Relaxed structures: Cu3AgAl4O8

In Cu3AgAl4O8, every Cu atom was replaced by Li or Au. Each began in the structure of Cu3AgAl4O8, and the atoms and the lattice relaxed within its symmetry.

Cu3AgAl4O8 (R-3m), relaxed in AM05 (VASP):
{"group": "R-3m", "cell": {"a": 5.72, "c": 17.273}, "sites": [["Ag", "3a", 0, 0, 0], ["Al", "3b", 0, 0, 0.5], ["Al", "9d", 0, 0.5, 0.5], ["Cu", "9e", 0, 0.5, 0], ["O", "6c", 0, 0, 0.1163], ["O", "18h", 0.0029, 0.5014, 0.109]]}

Cu3AgAl4O8 (R-3m), relaxed in BLYP+D3(BJ) (SIESTA):
{"group": "R-3m", "cell": {"a": 5.725, "c": 17.486}, "sites": [["Ag", "3a", 0, 0, 0], ["Al", "3b", 0, 0, 0.5], ["Al", "9d", 0, 0.5, 0.5], ["Cu", "9e", 0, 0.5, 0], ["O", "6c", 0, 0, 0.1168], ["O", "18h", 0.0032, 0.5016, 0.109]]}

Li3AgAl4O8 (R-3m), unstable to distortion according to a learned potential, relaxed in PBEsol (our DFT code):
{"group": "R-3m", "cell": {"a": 5.751, "c": 17.012}, "sites": [["Ag", "3a", 0, 0, 0], ["Al", "3b", 0, 0, 0.5], ["Al", "9d", 0, 0.5, 0.5], ["Li", "9e", 0, 0.5, 0], ["O", "6c", 0, 0, 0.1142], ["O", "18h", 0.0004, 0.5002, 0.1077]]}

Li3AgAl4O8 (R-3m), unstable to distortion according to a learned potential, relaxed in r2SCAN (our DFT code):
{"group": "R-3m", "cell": {"a": 5.738, "c": 17.013}, "sites": [["Ag", "3a", 0, 0, 0], ["Al", "3b", 0, 0, 0.5], ["Al", "9d", 0, 0.5, 0.5], ["Li", "9e", 0, 0.5, 0], ["O", "6c", 0, 0, 0.1149], ["O", "18h", 0.0009, 0.5004, 0.1077]]}

Li3AgAl4O8 (R-3m), unstable to distortion according to a learned potential, relaxed in AM05 (VASP):
{"group": "R-3m", "cell": {"a": 5.757, "c": 17.038}, "sites": [["Ag", "3a", 0, 0, 0], ["Al", "3b", 0, 0, 0.5], ["Al", "9d", 0, 0.5, 0.5], ["Li", "9e", 0, 0.5, 0], ["O", "6c", 0, 0, 0.1141], ["O", "18h", 0.0003, 0.5001, 0.1078]]}

Li3AgAl4O8 (R-3m), unstable to distortion according to a learned potential, relaxed in r2SCAN+D4 (our DFT code):
{"group": "R-3m", "cell": {"a": 5.722, "c": 16.974}, "sites": [["Ag", "3a", 0, 0, 0], ["Al", "3b", 0, 0, 0.5], ["Al", "9d", 0, 0.5, 0.5], ["Li", "9e", 0, 0.5, 0], ["O", "6c", 0, 0, 0.1149], ["O", "18h", 0.0009, 0.5005, 0.1075]]}

AgAu3Al4O8 (R-3m), relaxed in PBEsol (our DFT code):
{"group": "R-3m", "cell": {"a": 5.786, "c": 18.279}, "sites": [["Ag", "3a", 0, 0, 0], ["Al", "3b", 0, 0, 0.5], ["Al", "9d", 0, 0.5, 0.5], ["Au", "9e", 0, 0.5, 0], ["O", "6c", 0, 0, 0.1177], ["O", "18h", 0.0031, 0.5015, 0.1137]]}

AgAu3Al4O8 (R-3m), relaxed in r2SCAN (our DFT code):
{"group": "R-3m", "cell": {"a": 5.79, "c": 18.356}, "sites": [["Ag", "3a", 0, 0, 0], ["Al", "3b", 0, 0, 0.5], ["Al", "9d", 0, 0.5, 0.5], ["Au", "9e", 0, 0.5, 0], ["O", "6c", 0, 0, 0.1183], ["O", "18h", 0.0034, 0.5017, 0.114]]}

AgAu3Al4O8 (R-3m), relaxed in AM05 (VASP):
{"group": "R-3m", "cell": {"a": 5.79, "c": 18.27}, "sites": [["Ag", "3a", 0, 0, 0], ["Al", "3b", 0, 0, 0.5], ["Al", "9d", 0, 0.5, 0.5], ["Au", "9e", 0, 0.5, 0], ["O", "6c", 0, 0, 0.1176], ["O", "18h", 0.0031, 0.5015, 0.1137]]}

AgAu3Al4O8 (R-3m), relaxed in r2SCAN+D4 (our DFT code):
{"group": "R-3m", "cell": {"a": 5.77, "c": 18.321}, "sites": [["Ag", "3a", 0, 0, 0], ["Al", "3b", 0, 0, 0.5], ["Al", "9d", 0, 0.5, 0.5], ["Au", "9e", 0, 0.5, 0], ["O", "6c", 0, 0, 0.1182], ["O", "18h", 0.0033, 0.5016, 0.114]]}

AgAu3Al4O8 (R-3m), relaxed in BLYP+D3(BJ) (SIESTA):
{"group": "R-3m", "cell": {"a": 5.831, "c": 18.553}, "sites": [["Ag", "3a", 0, 0, 0], ["Al", "3b", 0, 0, 0.5], ["Al", "9d", 0, 0.5, 0.5], ["Au", "9e", 0, 0.5, 0], ["O", "6c", 0, 0, 0.1176], ["O", "18h", 0.0028, 0.5014, 0.1144]]}
